Monoclinic CoPtFe2 from first principles

CoPtFe2 was derived from CoPtNi2 (P2/m; itself made from Ni by substitution) by replacing Ni by Fe.

How was it computed?
Structure relaxed by PBE in the program VASP. Relaxed separately: the machine-learned potential MACE-MPA-0.

Computing times, on virtual CPUs of a shared server
Method | k-points | One run
PBE (VASP) | 9×14×9 | 2.8 min on 4 CPUs
MACE-MPA-0 | n/a | under 1 s on 1 CPU
One run is the wall time to compute the 4-atom cell from scratch, at fixed geometry with those k-points, plus any analysis of its bands, orbitals and charges, which differs between methods.

The density of states is a broadened average over interpolated bands, and can be 20% or more from the value at the Fermi level itself. The Fermi velocity is from interpolated bands, which at times puts it 10 to 20% too low. Bulk CoPtFe2 was computed with parallel spins. At its relaxed geometry under PBE, the lower of two antiparallel starts ends about 70 meV per magnetic atom higher, and no other order was tried.

What does the calculation predict?
Formation energy (eV/atom): PBE gives −0.042, MACE-MPA-0 gives −0.053
Spin moment per atom (μB): PBE gives 1.86
Volume per atom (Å³): PBE gives 12.81, MACE-MPA-0 gives 12.92
Bulk modulus (GPa): MACE-MPA-0 gives 190
Density of states at E_F (states/eV per atom): PBE gives 1.00
Mean Fermi velocity (10⁵ m/s): PBE gives 2.7

It has no band gap in PBE, and the states at the Fermi level are mainly Fe d and Co d. The force field EAM has no result, as it relaxes the crystal to another structure.

What is known of its stability?
At 0 K, MACE-MPA-0 finds no imaginary vibration in a supercell of 64 atoms.

Where are the atoms?
data_CoPtFe2
_symmetry_space_group_name_H-M 'P2/m'
_symmetry_Int_Tables_number 10
_cell_length_a 4.519
_cell_length_b 2.65
_cell_length_c 4.533
_cell_angle_alpha 90
_cell_angle_beta 109.33
_cell_angle_gamma 90
loop_
_atom_site_label
_atom_site_fract_x
_atom_site_fract_y
_atom_site_fract_z
Co1 0.5 0 0.5
Fe1 0 0 0
Fe2 0 0.5 0.5
Pt1 0.5 0.5 0